Relaxed structures: CuCo2Ni

Shear strain was applied to CuCo2Ni between [100] and [001]. The strain is the decrease of the right angle between them, in hundredths of a radian. Indices refer to the conventional cell of the ordered crystal (Pmm2). On the hexagonal axes of the simpler crystal in which Ni and Cu aren't told apart, [001] is of the type <10-10> and [100] is of the type <11-20>. Only the atoms relaxed in the strained cells.

CuCo2Ni (Pmm2), +1.12% shear strain between [100] and [001], spin-polarized, relaxed in PBE (Quantum ESPRESSO):
{"group": "Pm", "cell": {"a": 2.503, "b": 4.13, "c": 4.317, "beta": 90.64}, "sites": [["Co", "1a", 0.0018, 0, 0.3355], ["Co", "1a", 0.5029, 0, 0.8307], ["Cu", "1b", 0.4974, 0.5, 0.1666], ["Ni", "1b", 0.9979, 0.5, 0.6672]]}

CuCo2Ni (Pmm2), +2.25% shear strain between [100] and [001], spin-polarized, relaxed in PBE (Quantum ESPRESSO):
{"group": "Pm", "cell": {"a": 2.503, "b": 4.13, "c": 4.317, "beta": 91.29}, "sites": [["Co", "1a", 0.0036, 0, 0.3356], ["Co", "1a", 0.5058, 0, 0.8308], ["Cu", "1b", 0.4948, 0.5, 0.1665], ["Ni", "1b", 0.9959, 0.5, 0.6671]]}

CuCo2Ni (Pmm2), +3.38% shear strain between [100] and [001], spin-polarized, relaxed in PBE (Quantum ESPRESSO):
{"group": "Pm", "cell": {"a": 2.503, "b": 4.13, "c": 4.317, "beta": 91.94}, "sites": [["Co", "1a", 0.0053, 0, 0.3358], ["Co", "1a", 0.5087, 0, 0.831], ["Cu", "1b", 0.4922, 0.5, 0.1663], ["Ni", "1b", 0.9938, 0.5, 0.6669]]}
